Relaxed structures: In2Al2AsSb3

In In2Al2AsSb3, every Sb atom was replaced by N or Bi. Each began in the structure of In2Al2AsSb3, and the atoms and the lattice relaxed within its symmetry.

In2Al2AsSb3 (P3m1), relaxed in PBEsol (our DFT code):
{"group": "P3m1", "cell": {"a": 4.392, "c": 14.445}, "sites": [["Al", "1b", "1/3", "2/3", 0.0106], ["Al", "1b", "1/3", "2/3", 0.4956], ["As", "1b", "1/3", "2/3", 0.1817], ["In", "1c", "2/3", "1/3", 0.2401], ["In", "1c", "2/3", "1/3", 0.7558], ["Sb", "1b", "1/3", "2/3", 0.6801], ["Sb", "1c", "2/3", "1/3", 0.4361], ["Sb", "1c", "2/3", "1/3", 0.9502]]}

In2Al2AsSb3 (P3m1), relaxed in LAK (VASP):
{"group": "P3m1", "cell": {"a": 4.481, "c": 14.78}, "sites": [["Al", "1b", "1/3", "2/3", 0.0111], ["Al", "1b", "1/3", "2/3", 0.4963], ["As", "1b", "1/3", "2/3", 0.1803], ["In", "1c", "2/3", "1/3", 0.2409], ["In", "1c", "2/3", "1/3", 0.7548], ["Sb", "1b", "1/3", "2/3", 0.6795], ["Sb", "1c", "2/3", "1/3", 0.437], ["Sb", "1c", "2/3", "1/3", 0.9503]]}

In2Al2AsSb3 (P3m1), relaxed in LDA (CP2K):
{"group": "P3m1", "cell": {"a": 4.355, "c": 14.334}, "sites": [["Al", "1b", "1/3", "2/3", 0.0103], ["Al", "1b", "1/3", "2/3", 0.4957], ["As", "1b", "1/3", "2/3", 0.1814], ["In", "1c", "2/3", "1/3", 0.2405], ["In", "1c", "2/3", "1/3", 0.7557], ["Sb", "1b", "1/3", "2/3", 0.68], ["Sb", "1c", "2/3", "1/3", 0.4364], ["Sb", "1c", "2/3", "1/3", 0.9502]]}

In2Al2AsN3 (P3m1), unstable to distortion according to a learned potential, relaxed in r2SCAN (our DFT code):
{"group": "P3m1", "cell": {"a": 3.184, "c": 14.414}, "sites": [["Al", "1b", "1/3", "2/3", 0.5454], ["Al", "1b", "1/3", "2/3", 0.9321], ["As", "1b", "1/3", "2/3", 0.1071], ["In", "1c", "2/3", "1/3", 0.352], ["In", "1c", "2/3", "1/3", 0.7401], ["N", "1b", "1/3", "2/3", 0.6749], ["N", "1c", "2/3", "1/3", 0.5065], ["N", "1c", "2/3", "1/3", 0.8922]]}

In2Al2AsN3 (P3m1), unstable to distortion according to a learned potential, relaxed in PBEsol (our DFT code):
{"group": "P3m1", "cell": {"a": 3.179, "c": 14.131}, "sites": [["Al", "1b", "1/3", "2/3", 0.5416], ["Al", "1b", "1/3", "2/3", 0.9363], ["As", "1b", "1/3", "2/3", 0.1154], ["In", "1c", "2/3", "1/3", 0.3445], ["In", "1c", "2/3", "1/3", 0.7408], ["N", "1b", "1/3", "2/3", 0.6742], ["N", "1c", "2/3", "1/3", 0.502], ["N", "1c", "2/3", "1/3", 0.8955]]}

In2Al2AsN3 (P3m1), unstable to distortion according to a learned potential, relaxed in LDA (CP2K):
{"group": "P3m1", "cell": {"a": 3.154, "c": 14.025}, "sites": [["Al", "1b", "1/3", "2/3", 0.541], ["Al", "1b", "1/3", "2/3", 0.9371], ["As", "1b", "1/3", "2/3", 0.1158], ["In", "1c", "2/3", "1/3", 0.3435], ["In", "1c", "2/3", "1/3", 0.7413], ["N", "1b", "1/3", "2/3", 0.6735], ["N", "1c", "2/3", "1/3", 0.5016], ["N", "1c", "2/3", "1/3", 0.8963]]}

In2Al2AsBi3 (P3m1), relaxed in PBEsol (our DFT code):
{"group": "P3m1", "cell": {"a": 4.497, "c": 14.786}, "sites": [["Al", "1b", "1/3", "2/3", 0.0153], ["Al", "1b", "1/3", "2/3", 0.4934], ["As", "1b", "1/3", "2/3", 0.1828], ["Bi", "1b", "1/3", "2/3", 0.6794], ["Bi", "1c", "2/3", "1/3", 0.4328], ["Bi", "1c", "2/3", "1/3", 0.953], ["In", "1c", "2/3", "1/3", 0.2355], ["In", "1c", "2/3", "1/3", 0.7579]]}

In2Al2AsBi3 (P3m1), relaxed in LAK (VASP):
{"group": "P3m1", "cell": {"a": 4.606, "c": 15.225}, "sites": [["Al", "1b", "1/3", "2/3", 0.0163], ["Al", "1b", "1/3", "2/3", 0.4944], ["As", "1b", "1/3", "2/3", 0.1806], ["Bi", "1b", "1/3", "2/3", 0.6796], ["Bi", "1c", "2/3", "1/3", 0.4327], ["Bi", "1c", "2/3", "1/3", 0.9536], ["In", "1c", "2/3", "1/3", 0.2348], ["In", "1c", "2/3", "1/3", 0.7582]]}

In2Al2AsBi3 (P3m1), relaxed in LDA (CP2K):
{"group": "P3m1", "cell": {"a": 4.446, "c": 14.634}, "sites": [["Al", "1b", "1/3", "2/3", 0.0144], ["Al", "1b", "1/3", "2/3", 0.494], ["As", "1b", "1/3", "2/3", 0.1823], ["Bi", "1b", "1/3", "2/3", 0.6797], ["Bi", "1c", "2/3", "1/3", 0.4334], ["Bi", "1c", "2/3", "1/3", 0.9525], ["In", "1c", "2/3", "1/3", 0.2364], ["In", "1c", "2/3", "1/3", 0.7575]]}

In2Al2AsBi3 (P3m1), held on the lattice of In2Al2AsSb3, relaxed in r2SCAN (our DFT code):
{"group": "P3m1", "cell": {"a": 4.408, "c": 14.516}, "sites": [["Al", "1b", "1/3", "2/3", 0.0151], ["Al", "1b", "1/3", "2/3", 0.4935], ["As", "1b", "1/3", "2/3", 0.1827], ["Bi", "1b", "1/3", "2/3", 0.6786], ["Bi", "1c", "2/3", "1/3", 0.433], ["Bi", "1c", "2/3", "1/3", 0.953], ["In", "1c", "2/3", "1/3", 0.2362], ["In", "1c", "2/3", "1/3", 0.7581]]}

In2Al2AsBi3 (P3m1), held on the lattice of In2Al2AsSb3, relaxed in PBEsol (our DFT code):
{"group": "P3m1", "cell": {"a": 4.392, "c": 14.445}, "sites": [["Al", "1b", "1/3", "2/3", 0.0153], ["Al", "1b", "1/3", "2/3", 0.4929], ["As", "1b", "1/3", "2/3", 0.1836], ["Bi", "1b", "1/3", "2/3", 0.6785], ["Bi", "1c", "2/3", "1/3", 0.4326], ["Bi", "1c", "2/3", "1/3", 0.9532], ["In", "1c", "2/3", "1/3", 0.2356], ["In", "1c", "2/3", "1/3", 0.7585]]}

In2Al2AsBi3 (P3m1), held on the lattice of In2Al2AsSb3, relaxed in LDA (CP2K):
{"group": "P3m1", "cell": {"a": 4.355, "c": 14.335}, "sites": [["Al", "1b", "1/3", "2/3", 0.0144], ["Al", "1b", "1/3", "2/3", 0.4935], ["As", "1b", "1/3", "2/3", 0.1829], ["Bi", "1b", "1/3", "2/3", 0.6789], ["Bi", "1c", "2/3", "1/3", 0.4333], ["Bi", "1c", "2/3", "1/3", 0.9528], ["In", "1c", "2/3", "1/3", 0.2366], ["In", "1c", "2/3", "1/3", 0.758]]}
